Relaxed structures: Mn2FeAs

A uniaxial stress strained Mn2FeAs along [111]. Positive strain is tensile. The atoms and the rest of the lattice relaxed, so that the only stress is the imposed one.

Mn2FeAs (F-43m), -1% uniaxial strain along [111], spin-polarized, relaxed in PBEsol (VASP):
{"group": "R3m", "cell": {"a": 3.997, "c": 9.665}, "sites": [["As", "3a", 0, 0, 0.7499], ["Fe", "3a", 0, 0, 0.5005], ["Mn", "3a", 0, 0, 0.2499], ["Mn", "3a", 0, 0, 0.9996]]}

Mn2FeAs (F-43m), -0.5% uniaxial strain along [111], spin-polarized, relaxed in PBEsol (VASP):
{"group": "R3m", "cell": {"a": 3.991, "c": 9.714}, "sites": [["As", "3a", 0, 0, 0.75], ["Fe", "3a", 0, 0, 0.5003], ["Mn", "3a", 0, 0, 0.25], ["Mn", "3a", 0, 0, 0.9998]]}

Mn2FeAs (F-43m), +0.5% uniaxial strain along [111], spin-polarized, relaxed in PBEsol (VASP):
{"group": "R3m", "cell": {"a": 3.98, "c": 9.812}, "sites": [["As", "3a", 0, 0, 0.25], ["Fe", "3a", 0, 0, 0.5003], ["Mn", "3a", 0, 0, 0.75], ["Mn", "3a", 0, 0, 0.9998]]}

Mn2FeAs (F-43m), +1% uniaxial strain along [111], spin-polarized, relaxed in PBEsol (VASP):
{"group": "R3m", "cell": {"a": 3.975, "c": 9.861}, "sites": [["As", "3a", 0, 0, 0.7501], ["Fe", "3a", 0, 0, 0.4994], ["Mn", "3a", 0, 0, 0.0004], ["Mn", "3a", 0, 0, 0.2501]]}

Mn2FeAs (F-43m), +1% uniaxial strain along [111], other dimensions held, spin-polarized, relaxed in PBEsol (VASP):
{"group": "R3m", "cell": {"a": 3.986, "c": 9.861}, "sites": [["As", "3a", 0, 0, 0.2499], ["Fe", "3a", 0, 0, 0.5005], ["Mn", "3a", 0, 0, 0.7499], ["Mn", "3a", 0, 0, 0.9997]]}
